Relaxed structures: RhF3

Films of RhF3 with (11-20) faces were cut to different thicknesses. Each has the bulk's composition, and bare surfaces. The in-plane lattice was held at the bulk's, and all atoms relaxed.

RhF3 (R-3c), relaxed in PBEsol (Quantum ESPRESSO):
{"group": "R-3c", "cell": {"a": 4.885, "c": 13.572}, "sites": [["F", "18e", 0, 0.3363, 0.75], ["Rh", "6b", 0, 0, 0]]}

The (11-20) surface of RhF3 (R-3c), 4.9 Å film, relaxed in PBEsol (Quantum ESPRESSO):
16
Lattice="7.2308 0.0068 0 -0.635 5.2931 0 0 0 17.0766" pbc="T T F"
F 6.534 1.167 6.284
F 3.677 4.137 6.284
F 1.49 2.648 6.529
Rh 3.301 2.646 7.344
Rh 6.911 2.657 7.344
F 2.922 0.856 8.107
F 5.106 2.652 8.135
F 0.058 4.441 8.107
F 5.423 0.005 8.942
F 0.376 1.794 8.969
F 2.605 3.502 8.969
Rh 7.228 0.011 9.733
Rh 2.983 5.293 9.733
F 1.808 0.002 10.548
F 3.995 1.49 10.792
F 6.217 3.813 10.792

The (11-20) surface of RhF3 (R-3c), 7.3 Å film, relaxed in PBEsol (Quantum ESPRESSO):
24
Lattice="7.2308 0.0068 0 -0.635 5.2931 0 0 0 19.5163" pbc="T T F"
F 6.472 1.15 6.274
F 3.739 4.154 6.274
F 1.49 2.648 6.504
Rh -0.316 2.634 7.315
Rh 3.296 2.663 7.315
F 2.89 0.883 8.149
F 5.106 2.652 8.109
F 0.09 4.413 8.149
F 0.34 1.768 8.931
F 2.64 3.528 8.931
F 5.423 0.005 8.957
Rh 0 0 9.758
Rh 3.615 0.003 9.758
F 1.808 0.002 10.559
F 3.956 1.772 10.585
F 6.255 3.532 10.585
F 6.506 0.887 11.367
F 1.49 2.648 11.408
F 3.705 4.417 11.367
Rh 3.3 2.637 12.201
Rh -0.319 2.66 12.201
F 5.106 2.652 13.012
F 2.857 1.146 13.242
F 0.124 4.15 13.242

The (11-20) surface of RhF3 (R-3c), 9.8 Å film, relaxed in PBEsol (Quantum ESPRESSO):
32
Lattice="7.2308 0.0068 0 -0.635 5.2931 0 0 0 21.9559" pbc="T T F"
F 6.488 1.143 6.278
F 3.723 4.16 6.278
F 1.49 2.648 6.509
Rh 6.914 2.639 7.32
Rh 3.297 2.664 7.32
F 2.912 0.871 8.14
F 5.106 2.652 8.114
F 0.068 4.425 8.14
F 5.423 0.005 8.94
F 0.367 1.786 8.937
F 2.613 3.51 8.937
Rh -0.003 0.021 9.74
Rh 2.983 5.276 9.74
F 1.808 0.002 10.542
F 3.992 1.734 10.583
F 6.219 3.57 10.583
F 6.537 0.923 11.373
F 1.49 2.648 11.414
F 3.675 4.38 11.373
Rh 3.301 2.629 12.216
Rh -0.32 2.667 12.216
F 2.93 0.864 13.019
F 5.106 2.652 13.016
F 0.05 4.433 13.019
F 5.423 0.005 13.842
F 0.386 1.779 13.816
F 2.595 3.518 13.816
Rh 3.615 0.018 14.635
Rh 6.597 5.286 14.635
F 1.808 0.002 15.447
F 4.04 1.513 15.678
F 6.171 3.79 15.678

The (11-20) surface of RhF3 (R-3c), 12.2 Å film, relaxed in PBEsol (Quantum ESPRESSO):
40
Lattice="7.2308 0.0068 0 -0.635 5.2931 0 0 0 24.3956" pbc="T T F"
F 6.487 1.143 6.276
F 3.725 4.161 6.276
F 1.49 2.648 6.507
Rh -0.316 2.631 7.318
Rh 3.297 2.666 7.318
F 2.906 0.873 8.137
F 5.106 2.652 8.111
F 0.074 4.423 8.137
F 5.423 0.005 8.939
F 0.361 1.782 8.937
F 2.62 3.515 8.937
Rh -0.001 0.015 9.738
Rh 2.982 5.282 9.738
F 1.808 0.002 10.539
F 3.977 1.747 10.578
F 6.234 3.556 10.578
F 6.515 0.905 11.37
F 1.49 2.648 11.395
F 3.696 4.398 11.37
Rh -0.318 2.647 12.198
Rh 3.298 2.65 12.198
F 2.9 0.902 13.026
F 5.106 2.652 13
F 0.08 4.395 13.026
F 0.361 1.744 13.818
F 2.619 3.553 13.818
F 5.423 0.005 13.857
Rh 3.614 0.018 14.657
Rh -0.634 5.278 14.657
F 1.808 0.002 15.456
F 3.976 1.785 15.459
F 6.235 3.518 15.459
F 6.522 0.877 16.258
F 1.49 2.648 16.284
F 3.689 4.427 16.258
Rh 3.299 2.634 17.077
Rh -0.319 2.662 17.077
F 5.106 2.652 17.889
F 2.871 1.139 18.12
F 0.109 4.157 18.12
